Crystal record: Sc2RuFe3 (P63/mmc)

The starting structure is Materials Project mp-1219434.

VASP relaxed the atoms and the lattice in PBE, with PBE PAW potentials (Sc_sv, Fe_pv, Ru_pv), a 520 eV cutoff, Gaussian smearing of 0.1 eV and 6×6×3 k-points along the computed cell's own vectors. The spins are collinear and spin–orbit coupling is left out, so no moment has an orbital part. An atom's moment is the part within a sphere round it, so the atoms' moments needn't add up to the cell's. In a test, such moments on V to Ni lay typically 0.2 to 0.4 μB from measured ordered moments. In a test, a search of spin orders like the one below ended with antiparallel spins for three in four known antiferromagnets, and with parallel ones for seven in eight ferromagnets.

Computing times, on virtual CPUs of a shared Intel Xeon server
Method | k-points | Work | Runs | Total CPU time
PBE (VASP) | 6×6×3 | 1 cell of 12 atoms, relaxed | 6 | 5.9 h
A total includes any relaxation, mostly from another method's geometry, and further runs for band edges, spin states, other properties or references, whose cells and meshes can differ.

The PBE formation energy is against the pure elements, each relaxed by the same method, and has no fitted corrections. In a test on known compounds, such values lay typically 0.05 eV per atom from measured enthalpies, and over 0.18 in one case of ten. It doesn't show whether the crystal is stable against other compounds.

Net spin moment of the 12-atom cell: PBE gives 8.60 μB
Formation energy: PBE gives −0.310 eV/atom
Volume: PBE gives 14.55 Å³ per atom

In PBE the state given has parallel spins, and no gap or one of under 0.1 eV. Its spins started with sizes of 3 μB on Fe. The crystal was first relaxed from a start with parallel spins, and two other patterns of signs were then tried at that geometry. The first state is the one given. The nearest other had antiparallel spins that cancel, and lay within 1 meV per atom of Fe of it, above or below. So small a difference leaves the true order open. The relaxation kept the symmetry of the atoms and their starting spins. Any distortions of under 0.02 Å were then averaged out.

The crystal is hexagonal (P63/mmc). Its 12-atom cell in POSCAR format:
Sc2RuFe3
1.0
4.9131 0 0
-2.4565 4.2548 0
0 0 8.355
Sc Fe Ru
4 6 2
Direct
0.6667 0.3333 0.9353
0.3333 0.6667 0.0647
0.3333 0.6667 0.4353
0.6667 0.3333 0.5647
0.1715 0.3429 0.75
0.6571 0.8285 0.75
0.1715 0.8285 0.75
0.8285 0.6571 0.25
0.3429 0.1715 0.25
0.8285 0.1715 0.25
0 0 0
0 0 0.5

Spin moments in μB, in the same order of atoms:
PBE: −0.27 −0.27 −0.27 −0.27 1.66 1.66 1.66 1.66 1.66 1.66 0.21 0.21